Monoclinic KRbCaZn2Se4 from first principles

This crystal was modelled from Rb2MgZn2Se4 (C2/m) by replacing 50% of the Rb by K in an ordered pattern, then replacing Mg by Ca.

How was it computed?
r2SCAN: meta-GGA DFT (our DFT code), gave the structure
HSE06: hybrid DFT (VASP), at the r2SCAN geometry
PBEsol: plane-wave DFT (our DFT code), relaxed for itself

Computing times, on virtual CPUs of a shared AMD EPYC server
Method | k-points | One run
r2SCAN (our DFT code) | 6×3×6 | 1.9 min on 1 CPU
PBEsol (our DFT code) | 6×3×6 | 74 s on 1 CPU
r2SCAN+D4 (our DFT code) | 6×3×6 | 61 s on 1 CPU
TASK (VASP) | 6×3×6 | not given
HSE06 (VASP) | 4×2×4 | not given
DD-RSH-CAM+SOC (our DFT code) | 4×2×4 | 10 min on 6 CPUs
One run is the wall time to compute the 9-atom cell from scratch, at fixed geometry with those k-points, plus any analysis of its bands, orbitals and charges, which differs between methods. One run of DD-RSH-CAM+SOC (our DFT code) leaves out the run for its permittivity.

Where are the atoms?
data_KRbCaZn2Se4
_symmetry_space_group_name_H-M 'Cm'
_symmetry_Int_Tables_number 8
_cell_length_a 15.842
_cell_length_b 4.139
_cell_length_c 8.024
_cell_angle_alpha 90
_cell_angle_beta 109.55
_cell_angle_gamma 90
loop_
_atom_site_label
_atom_site_fract_x
_atom_site_fract_y
_atom_site_fract_z
Ca1 0.999 0 0.0008
Zn1 0.6706 0 0.9749
Zn2 0.3278 0 0.0241
Se1 0.7933 0 0.8307
Se2 0.207 0 0.1698
Se3 0.5221 0 0.7643
Se4 0.4748 0 0.2379
K1 0.8778 0 0.4528
Rb1 0.1276 0 0.5448

What does the calculation predict?
Property | Method and value
Band gap (eV) | r2SCAN gives 2.30, HSE06 gives 2.78, PBEsol gives 1.72
Formation energy (eV/atom) | r2SCAN gives −1.388, PBEsol gives −1.176
Volume per atom (Å³) | r2SCAN gives 27.55, PBEsol gives 26.63
Mean static permittivity | r2SCAN gives 9.8, PBEsol gives 10.7

In r2SCAN the gap is indirect; the valence edge is mainly Se p. TASK in the program VASP disagrees on the band gap, giving 3.60 eV. The hybrid DD-RSH-CAM+SOC in our DFT code disagrees on the band gap, giving 3.48 eV.

What is known of its stability?
At 0 K, r2SCAN finds no imaginary vibration at the zone centre.